Relaxed structures: CaMoO4

The amount of Al in CaMoO4 was varied, by putting it in place of one Mo atom in cells of 48 and 24 atoms. In each cell the atoms and the lattice relaxed.

Al substituting for Mo in CaMoO4 (I41/a), 12.5% Al, spin-polarized, relaxed in HSE06:
{"group": "I-4", "cell": {"a": 7.401, "c": 22.985}, "sites": [["Al", "2b", 0, 0, 0.5], ["Ca", "4e", 0, 0, 0.2497], ["Ca", "4f", 0, 0.5, 0.5019], ["Ca", "8g", 0.2462, 0.2523, 0.3754], ["Mo", "2a", 0, 0, 0], ["Mo", "2c", 0, 0.5, 0.25], ["Mo", "2d", 0, 0.5, 0.75], ["Mo", "8g", 0.2469, 0.2504, 0.6267], ["O", "8g", 0.0453, 0.694, 0.208], ["O", "8g", 0.0456, 0.6945, 0.7082], ["O", "8g", 0.0511, 0.1926, 0.958], ["O", "8g", 0.0527, 0.2958, 0.5854], ["O", "8g", 0.0534, 0.7982, 0.8329], ["O", "8g", 0.0535, 0.7983, 0.3325], ["O", "8g", 0.0563, 0.2022, 0.4632], ["O", "8g", 0.0648, 0.3003, 0.0828]]}

Al substituting for Mo in CaMoO4 (I41/a), 12.5% Al, spin-polarized, relaxed in PBEsol:
{"group": "I-4", "cell": {"a": 7.346, "c": 22.649}, "sites": [["Al", "2b", 0, 0, 0.5], ["Ca", "4e", 0, 0, 0.2494], ["Ca", "4f", 0, 0.5, 0.5009], ["Ca", "8g", 0.2438, 0.2517, 0.3762], ["Mo", "2a", 0, 0, 0], ["Mo", "2c", 0, 0.5, 0.25], ["Mo", "2d", 0, 0.5, 0.75], ["Mo", "8g", 0.2462, 0.2507, 0.6266], ["O", "8g", 0.0429, 0.6975, 0.2068], ["O", "8g", 0.0432, 0.6982, 0.7071], ["O", "8g", 0.0488, 0.2039, 0.4608], ["O", "8g", 0.0489, 0.2958, 0.5844], ["O", "8g", 0.0495, 0.7959, 0.8321], ["O", "8g", 0.0495, 0.1961, 0.9569], ["O", "8g", 0.0505, 0.7964, 0.3312], ["O", "8g", 0.0613, 0.2971, 0.0815]]}

Al substituting for Mo in CaMoO4 (I41/a), 12.5% Al, spin-polarized, relaxed in r2SCAN:
{"group": "I-4", "cell": {"a": 7.379, "c": 22.818}, "sites": [["Al", "2b", 0, 0, 0.5], ["Ca", "4e", 0, 0, 0.2496], ["Ca", "4f", 0, 0.5, 0.5015], ["Ca", "8g", 0.2452, 0.2522, 0.3757], ["Mo", "2a", 0, 0, 0], ["Mo", "2c", 0, 0.5, 0.25], ["Mo", "2d", 0, 0.5, 0.75], ["Mo", "8g", 0.2468, 0.2507, 0.6266], ["O", "8g", 0.0434, 0.6965, 0.2073], ["O", "8g", 0.044, 0.6971, 0.7076], ["O", "8g", 0.0498, 0.1952, 0.9574], ["O", "8g", 0.0503, 0.2955, 0.5848], ["O", "8g", 0.0505, 0.7966, 0.8324], ["O", "8g", 0.0514, 0.7967, 0.3318], ["O", "8g", 0.0523, 0.2025, 0.4619], ["O", "8g", 0.0622, 0.2984, 0.082]]}

Al substituting for Mo in CaMoO4 (I41/a), 25% Al, spin-polarized, relaxed in HSE06:
24
Lattice="-2.6112 2.6121 5.7621 2.6112 -2.6121 5.7621 5.2285 5.2301 0" pbc="T T T"
O 3.903 3.414 0.926
O 1.365 1.892 0.984
Mo 2.613 0.002 2.884
Ca 0.002 2.614 2.921
O 3.38 3.879 3.729
O 1.859 1.263 3.858
O 4.514 1.246 4.772
O -0.802 1.286 4.839
O 0.805 3.942 4.839
O 5.94 3.987 4.772
Ca 2.655 2.586 5.766
Ca 7.799 2.647 5.766
Mo 0.032 5.218 5.766
Mo 5.2 5.239 5.766
O 1.249 0.723 6.746
O 3.94 4.431 6.688
O -1.262 1.858 7.678
O 1.265 3.369 7.678
O 3.891 1.841 7.783
O 6.563 3.392 7.783
Al 5.227 2.617 8.637
Ca 2.616 5.229 8.598
O 4.463 3.966 9.492
O 0.755 1.352 9.62

Al substituting for Mo in CaMoO4 (I41/a), 25% Al, spin-polarized, relaxed in PBEsol:
24
Lattice="-2.5911 2.5908 5.6594 2.5911 -2.5908 5.6594 5.1901 5.1894 0" pbc="T T T"
O 3.892 3.404 0.94
O 1.357 1.838 0.997
Ca 0.002 2.593 2.845
O 3.411 3.888 3.732
O 1.819 1.261 3.815
O 4.444 1.238 4.654
O -0.815 1.293 4.729
O 0.819 3.893 4.729
O 5.932 3.956 4.654
Ca 2.655 2.574 5.66
Ca 7.721 2.619 5.66
Mo 0.04 5.177 5.663
Mo 5.154 5.197 5.663
O 3.893 4.38 6.599
O 1.238 0.757 6.656
O -1.263 1.815 7.508
O 1.266 3.37 7.508
O 3.9 1.773 7.578
O 6.476 3.42 7.578
Mo 0.002 2.593 8.486
Al 5.188 2.597 8.488
Ca 2.597 5.187 8.474
O 4.375 3.896 9.391
O 0.776 1.334 9.475

Al substituting for Mo in CaMoO4 (I41/a), 25% Al, spin-polarized, relaxed in r2SCAN:
24
Lattice="-2.6014 2.6031 5.7181 2.6014 -2.6031 5.7181 5.2082 5.2116 0" pbc="T T T"
O 3.897 3.412 0.935
O 1.354 1.862 0.994
Mo 2.603 0.001 2.86
Ca 0.001 2.604 2.89
O 3.39 3.886 3.735
O 1.833 1.265 3.843
O 4.478 1.243 4.715
O 5.936 3.971 4.715
O -0.815 1.295 4.79
O 0.817 3.913 4.79
Ca 2.656 2.578 5.722
Ca 7.758 2.636 5.722
Mo 0.034 5.197 5.721
Mo 5.177 5.224 5.721
O 1.25 0.744 6.712
O 3.915 4.405 6.653
O -1.265 1.832 7.601
O 1.267 3.377 7.601
O 3.895 1.812 7.692
O 6.519 3.402 7.692
Ca 2.605 5.21 8.543
Al 5.207 2.607 8.573
O 4.423 3.932 9.453
O 0.771 1.341 9.561
